Relaxed structures: ScSBr

In ScSBr, every S atom was replaced by O or Te. Each began in the structure of ScSBr, and the atoms and the lattice relaxed within its symmetry.

ScSBr (C2/m), relaxed in r2SCAN+D3(BJ) (our DFT code):
{"group": "C2/m", "cell": {"a": 13.303, "b": 4.173, "c": 7.131, "beta": 122.11}, "sites": [["Br", "4i", 0.1073, 0, 0.9185], ["S", "4i", 0.1453, 0.5, 0.4993], ["Sc", "4i", 0.1325, 0, 0.3055]]}

ScSBr (C2/m), relaxed in LDA (VASP):
{"group": "C2/m", "cell": {"a": 12.878, "b": 4.09, "c": 6.944, "beta": 121.53}, "sites": [["Br", "4i", 0.1099, 0, 0.9156], ["S", "4i", 0.143, 0.5, 0.504], ["Sc", "4i", 0.1317, 0, 0.3047]]}

ScSBr (C2/m), relaxed in HSE06+D3(BJ) (our DFT code):
{"group": "C2/m", "cell": {"a": 13.005, "b": 4.114, "c": 7.021, "beta": 121.36}, "sites": [["Br", "4i", 0.1093, 0, 0.9171], ["S", "4i", 0.1438, 0.5, 0.5039], ["Sc", "4i", 0.1319, 0, 0.3054]]}

ScOBr (Imma), relaxed in r2SCAN+D3(BJ) (our DFT code):
{"group": "Imma", "cell": {"a": 3.984, "b": 5.44, "c": 11.305}, "sites": [["Br", "4e", 0, 0.25, 0.8983], ["O", "4e", 0, 0.25, 0.3245], ["Sc", "4e", 0, 0.25, 0.1481]]}

ScOBr (Imma), relaxed in rVV10 (our DFT code):
{"group": "Imma", "cell": {"a": 4.02, "b": 5.49, "c": 11.406}, "sites": [["Br", "4e", 0, 0.25, 0.1019], ["O", "4e", 0, 0.25, 0.6749], ["Sc", "4e", 0, 0.25, 0.852]]}

ScOBr (Imma), relaxed in LDA (VASP):
{"group": "Imma", "cell": {"a": 3.957, "b": 5.338, "c": 11.13}, "sites": [["Br", "4e", 0, 0.25, 0.1026], ["O", "4e", 0, 0.25, 0.6746], ["Sc", "4e", 0, 0.25, 0.8525]]}

ScOBr (Imma), relaxed in BEEF-vdW (VASP):
{"group": "Imma", "cell": {"a": 4.045, "b": 5.525, "c": 11.692}, "sites": [["Br", "4e", 0, 0.25, 0.0978], ["O", "4e", 0, 0.25, 0.6777], ["Sc", "4e", 0, 0.25, 0.8495]]}

ScOBr (Imma), relaxed in HSE06+D3(BJ) (our DFT code):
{"group": "Imma", "cell": {"a": 3.954, "b": 5.422, "c": 11.204}, "sites": [["Br", "4e", 0, 0.25, 0.102], ["O", "4e", 0, 0.25, 0.675], ["Sc", "4e", 0, 0.25, 0.8526]]}

ScTeBr (C2/m), unstable to distortion according to a learned potential, relaxed in rVV10 (our DFT code):
{"group": "C2/m", "cell": {"a": 14.233, "b": 4.474, "c": 7.609, "beta": 120.07}, "sites": [["Br", "4i", 0.0942, 0, 0.2729], ["Sc", "4i", 0.1263, 0, 0.9603], ["Te", "4i", 0.1423, 0.5, 0.7499]]}

ScTeBr (C2/m), unstable to distortion according to a learned potential, relaxed in LDA (VASP):
{"group": "C2/m", "cell": {"a": 13.802, "b": 4.361, "c": 7.414, "beta": 119.97}, "sites": [["Br", "4i", 0.0936, 0, 0.2745], ["Sc", "4i", 0.1264, 0, 0.9613], ["Te", "4i", 0.1411, 0.5, 0.7463]]}

ScTeBr (C2/m), unstable to distortion according to a learned potential, relaxed in BEEF-vdW (VASP):
{"group": "C2/m", "cell": {"a": 14.379, "b": 4.564, "c": 8.049, "beta": 119.59}, "sites": [["Br", "4i", 0.092, 0, 0.2556], ["Sc", "4i", 0.1277, 0, 0.9641], ["Te", "4i", 0.1444, 0.5, 0.7707]]}

ScTeBr (C2/m), unstable to distortion according to a learned potential, relaxed in HSE06+D3(BJ) (our DFT code):
{"group": "C2/m", "cell": {"a": 14.003, "b": 4.317, "c": 7.545, "beta": 120.65}, "sites": [["Br", "4i", 0.095, 0, 0.2722], ["Sc", "4i", 0.1261, 0, 0.9609], ["Te", "4i", 0.1421, 0.5, 0.7447]]}
